Magnetic moments of YMnB3C (Pbam)

The starting structure is that of YVB4 (Pbam), with V replaced by Mn, and the B on one of its sites replaced by C.

VASP relaxed the atoms and the lattice in PBE, with PBE PAW potentials (B, C, Mn_pv, Y_sv), a 520 eV cutoff, Gaussian smearing of 0.1 eV and 5×3×8 k-points along the computed cell's own vectors. The spins are collinear and spin–orbit coupling is left out, so no moment has an orbital part. An atom's moment is the part within a sphere round it, so the atoms' moments needn't add up to the cell's. In a test, such moments on V to Ni lay typically 0.2 to 0.4 μB from measured ordered moments. In a test, a search of spin orders like the one below ended with antiparallel spins for three in four known antiferromagnets, and with parallel ones for seven in eight ferromagnets.

Computing times, on virtual CPUs of a shared server
Method | k-points | Work | Runs | Total CPU time
PBE (VASP) | 5×3×8 | 1 cell of 24 atoms, relaxed | 4 | 1.8 h
A total includes any relaxation, mostly from another method's geometry, and further runs for band edges, spin states, other properties or references, whose cells and meshes can differ.

The PBE formation energy is against the pure elements, each relaxed by the same method, and has no fitted corrections. In a test on known compounds, such values lay typically 0.05 eV per atom from measured enthalpies, and over 0.18 in one case of ten. It doesn't show whether the crystal is stable against other compounds.

The crystal is orthorhombic, Pbam (No. 55), with a = 5.765 Å, b = 10.975 Å, c = 3.492 Å. These and the sites are of the conventional cell, and the computed one has 24 atoms.

Element | Site | Position | Spin moment in PBE (μB)
B | 4h | 0.2768, 0.3128, 1/2 | −0.01
B | 4h | 0.3588, 0.4686, 1/2 | 0.00
B | 4h | 0.3911, 0.0506, 1/2 | −0.02
C | 4h | 0.4717, 0.1926, 1/2 | 0.00
Mn | 4g | 0.1323, 0.4124, 0 | 0.96
Y | 4g | 0.1218, 0.1501, 0 | −0.02

Net spin moment of the 24-atom cell: PBE gives 3.67 μB
Formation energy: PBE gives −0.463 eV/atom
Volume: PBE gives 9.21 Å³ per atom

In PBE the state given has parallel spins, and no gap or one of under 0.1 eV. Its spins started with sizes of 4 μB on Mn. The crystal was first relaxed from a start with parallel spins, and two other patterns of signs were then tried at that geometry. The first state is the one given. The nearest other had antiparallel spins that cancel, and lay 2 meV per atom of Mn above it. So small a difference leaves the true order open. The relaxation kept the symmetry of the atoms and their starting spins. Any distortions of under 0.02 Å were then averaged out.